Relaxed structures: Cr4InGeC2

In Cr4InGeC2, one Ge atom in 4 was replaced by Al, As or Sb. All runs used one cell of 32 atoms, in which the atoms and the lattice relaxed.

Cr4InGeC2 (P-6m2), relaxed in r2SCAN:
{"group": "P-6m2", "cell": {"a": 2.939, "c": 12.46}, "sites": [["C", "2i", "2/3", "1/3", 0.2625], ["Cr", "2g", 0, 0, 0.3469], ["Cr", "2h", "1/3", "2/3", 0.1849], ["Ge", "1d", "1/3", "2/3", 0.5], ["In", "1a", 0, 0, 0]]}

Cr4InGeC2 (P-6m2), relaxed in PBEsol:
{"group": "P-6m2", "cell": {"a": 2.921, "c": 12.416}, "sites": [["C", "2i", "2/3", "1/3", 0.2621], ["Cr", "2g", 0, 0, 0.3457], ["Cr", "2h", "1/3", "2/3", 0.1838], ["Ge", "1d", "1/3", "2/3", 0.5], ["In", "1a", 0, 0, 0]]}

Cr4InGeC2 (P-6m2), relaxed in HSE06:
{"group": "P-6m2", "cell": {"a": 2.912, "c": 12.371}, "sites": [["C", "2i", "2/3", "1/3", 0.2631], ["Cr", "2g", 0, 0, 0.3495], ["Cr", "2h", "1/3", "2/3", 0.1862], ["Ge", "1d", "1/3", "2/3", 0.5], ["In", "1a", 0, 0, 0]]}

Cr4InGeC2 (P-6m2), relaxed in HISS:
{"group": "P-6m2", "cell": {"a": 2.908, "c": 12.222}, "sites": [["C", "2i", "2/3", "1/3", 0.2639], ["Cr", "2g", 0, 0, 0.3543], ["Cr", "2h", "1/3", "2/3", 0.1872], ["Ge", "1d", "1/3", "2/3", 0.5], ["In", "1a", 0, 0, 0]]}

Al substituting for Ge in Cr4InGeC2 (P-6m2), 1 in 4, spin-polarized, relaxed in r2SCAN (doubtful):
{"group": "P-6m2", "cell": {"a": 5.996, "c": 12.578}, "sites": [["Al", "1b", 0, 0, 0.5], ["C", "2i", "2/3", "1/3", 0.2607], ["C", "6n", 0.1666, 0.3332, 0.2626], ["Cr", "2g", 0, 0, 0.1859], ["Cr", "2h", "1/3", "2/3", 0.3453], ["Cr", "6n", 0.0014, 0.5007, 0.185], ["Cr", "6n", 0.3367, 0.1684, 0.3434], ["Ge", "3k", 0.5013, 0.0026, 0.5], ["In", "1c", "1/3", "2/3", 0], ["In", "3j", 0.333, 0.1665, 0]]}

Al substituting for Ge in Cr4InGeC2 (P-6m2), 1 in 4, spin-polarized, relaxed in PBEsol:
{"group": "P-6m2", "cell": {"a": 5.825, "c": 12.528}, "sites": [["Al", "1b", 0, 0, 0.5], ["C", "2i", "2/3", "1/3", 0.2575], ["C", "6n", 0.1663, 0.3326, 0.2617], ["Cr", "2g", 0, 0, 0.1826], ["Cr", "2h", "1/3", "2/3", 0.3457], ["Cr", "6n", 0.0036, 0.5018, 0.1818], ["Cr", "6n", 0.3393, 0.1697, 0.3426], ["Ge", "3k", 0.5017, 0.0035, 0.5], ["In", "1c", "1/3", "2/3", 0], ["In", "3j", 0.3332, 0.1666, 0]]}
